Relaxed structures: ZrTa8Nb2

The outermost plane of Ta on both faces of a (001) film of ZrTa8Nb2 was replaced by V, Hf or W. The film has 11 atoms in its cell. They relaxed, at the in-plane lattice that an earlier step gave it.

A (001) film of ZrTa8Nb2, about 7 Å thick (on the ordered crystal's own axes), relaxed in PBEsol:
11
Lattice="3.2858 0 0 -1.6429 8.4395 0 0 0 19.4868" pbc="T T F"
Ta 1.643 5.765 6.707
Nb 1.643 2.486 7.314
Ta 0 7.741 7.659
Ta 0 4.446 8.404
Ta 0 1.248 9.104
Zr 1.643 6.461 9.743
Ta 1.643 3.234 10.383
Ta 1.643 0.036 11.083
Ta 0 5.18 11.828
Nb 0 1.996 12.173
Ta 1.643 7.156 12.78

A (001) film of ZrTa8Nb2, about 7 Å thick (on the ordered crystal's own axes), relaxed in r2SCAN:
11
Lattice="3.2858 0 0 -1.6429 8.4395 0 0 0 19.4868" pbc="T T F"
Ta 1.643 5.751 6.67
Nb 1.643 2.418 7.248
Ta 0 7.768 7.624
Ta 0 4.438 8.363
Ta 0 1.24 9.108
Zr 1.643 6.461 9.743
Ta 1.643 3.242 10.379
Ta 1.643 0.044 11.124
Ta 0 5.154 11.863
Nb 0 2.064 12.239
Ta 1.643 7.17 12.817

A (001) film of ZrTa8Nb2, about 7 Å thick (on the ordered crystal's own axes), with V for the outermost Ta, relaxed in PBEsol:
11
Lattice="3.2858 0 0 -1.6429 8.4395 0 0 0 19.0732" pbc="T T F"
V 1.643 5.811 6.627
Nb 1.643 2.47 7.137
Ta 0 7.666 7.464
Ta 0 4.466 8.154
Ta 0 1.24 8.912
Zr 1.643 6.461 9.537
Ta 1.643 3.242 10.162
Ta 1.643 0.016 10.919
Ta 0 5.255 11.609
Nb 0 2.012 11.936
V 1.643 7.11 12.446

A (001) film of ZrTa8Nb2, about 7 Å thick (on the ordered crystal's own axes), with V for the outermost Ta, relaxed in r2SCAN:
11
Lattice="3.2858 0 0 -1.6429 8.4395 0 0 0 19.0732" pbc="T T F"
V 1.643 5.8 6.58
Nb 1.643 2.427 7.078
Ta 0 7.689 7.431
Ta 0 4.466 8.108
Ta 0 1.238 8.917
Zr 1.643 6.461 9.537
Ta 1.643 3.244 10.157
Ta 1.643 0.016 10.965
Ta 0 5.232 11.642
Nb 0 2.054 11.995
V 1.643 7.122 12.493

A (001) film of ZrTa8Nb2, about 7 Å thick (on the ordered crystal's own axes), with Hf for the outermost Ta, relaxed in PBEsol:
11
Lattice="3.2858 0 0 -1.6429 8.4395 0 0 0 19.0732" pbc="T T F"
Hf 1.643 5.757 6.332
Nb 1.643 2.52 7.108
Ta 0 7.834 7.487
Ta 0 4.42 8.229
Ta 0 1.261 8.904
Zr 1.643 6.461 9.537
Ta 1.643 3.221 10.169
Ta 1.643 0.062 10.844
Ta 0 5.087 11.587
Nb 0 1.962 11.965
Hf 1.643 7.164 12.741

A (001) film of ZrTa8Nb2, about 7 Å thick (on the ordered crystal's own axes), with Hf for the outermost Ta, relaxed in r2SCAN:
11
Lattice="3.2858 0 0 -1.6429 8.4395 0 0 0 19.0732" pbc="T T F"
Hf 1.643 5.792 6.265
Nb 1.643 2.545 7.044
Ta 0 7.874 7.438
Ta 0 4.412 8.177
Ta 0 1.27 8.905
Zr 1.643 6.461 9.537
Ta 1.643 3.212 10.168
Ta 1.643 0.07 10.897
Ta 0 5.047 11.635
Nb 0 1.937 12.029
Hf 1.643 7.129 12.808

A (001) film of ZrTa8Nb2, about 7 Å thick (on the ordered crystal's own axes), with W for the outermost Ta, relaxed in PBEsol:
11
Lattice="3.2858 0 0 -1.6429 8.4395 0 0 0 19.0732" pbc="T T F"
W 1.643 5.81 6.597
Nb 1.643 2.43 7.133
Ta 0 7.666 7.414
Ta 0 4.468 8.162
Ta 0 1.235 8.907
Zr 1.643 6.461 9.537
Ta 1.643 3.247 10.166
Ta 1.643 0.014 10.912
Ta 0 5.255 11.659
Nb 0 2.052 11.94
W 1.643 7.112 12.476

A (001) film of ZrTa8Nb2, about 7 Å thick (on the ordered crystal's own axes), with W for the outermost Ta, relaxed in r2SCAN:
11
Lattice="3.2858 0 0 -1.6429 8.4395 0 0 0 19.0732" pbc="T T F"
W 1.643 5.798 6.556
Nb 1.643 2.394 7.089
Ta 0 7.662 7.383
Ta 0 4.467 8.127
Ta 0 1.231 8.907
Zr 1.643 6.461 9.537
Ta 1.643 3.25 10.166
Ta 1.643 0.015 10.946
Ta 0 5.259 11.691
Nb 0 2.088 11.984
W 1.643 7.123 12.517
